Relaxed structures: Ag3CdNiSe4

A uniaxial stress strained Ag3CdNiSe4 along [001]. Positive strain is tensile. Indices refer to the conventional cell of the ordered crystal (P-43m). The atoms and the rest of the lattice relaxed, so that the only stress is the imposed one.

Ag3CdNiSe4 (P-43m), -0.5% uniaxial strain along [001], spin-polarized, relaxed in PBE (VASP):
{"group": "P-42m", "cell": {"a": 6.125, "c": 6.082}, "sites": [["Ag", "1c", 0, 0, 0.5], ["Ag", "2e", 0, 0.5, 0], ["Cd", "1b", 0.5, 0.5, 0.5], ["Ni", "1a", 0, 0, 0], ["Se", "4n", 0.2361, 0.2361, 0.236]]}

Ag3CdNiSe4 (P-43m), +0.5% uniaxial strain along [001], spin-polarized, relaxed in PBE (VASP):
{"group": "P-42m", "cell": {"a": 6.099, "c": 6.143}, "sites": [["Ag", "1c", 0, 0, 0.5], ["Ag", "2e", 0, 0.5, 0], ["Cd", "1b", 0.5, 0.5, 0.5], ["Ni", "1a", 0, 0, 0], ["Se", "4n", 0.2359, 0.2359, 0.236]]}

Ag3CdNiSe4 (P-43m), +1% uniaxial strain along [001], spin-polarized, relaxed in PBE (VASP):
{"group": "P-42m", "cell": {"a": 6.086, "c": 6.173}, "sites": [["Ag", "1c", 0, 0, 0.5], ["Ag", "2e", 0, 0.5, 0], ["Cd", "1b", 0.5, 0.5, 0.5], ["Ni", "1a", 0, 0, 0], ["Se", "4n", 0.2358, 0.2358, 0.236]]}

Ag3CdNiSe4 (P-43m), +1% uniaxial strain along [001], other dimensions held, spin-polarized, relaxed in PBE (VASP):
{"group": "P-42m", "cell": {"a": 6.112, "c": 6.173}, "sites": [["Ag", "1c", 0, 0, 0.5], ["Ag", "2e", 0, 0.5, 0], ["Cd", "1b", 0.5, 0.5, 0.5], ["Ni", "1a", 0, 0, 0], ["Se", "4n", 0.2352, 0.2352, 0.2353]]}
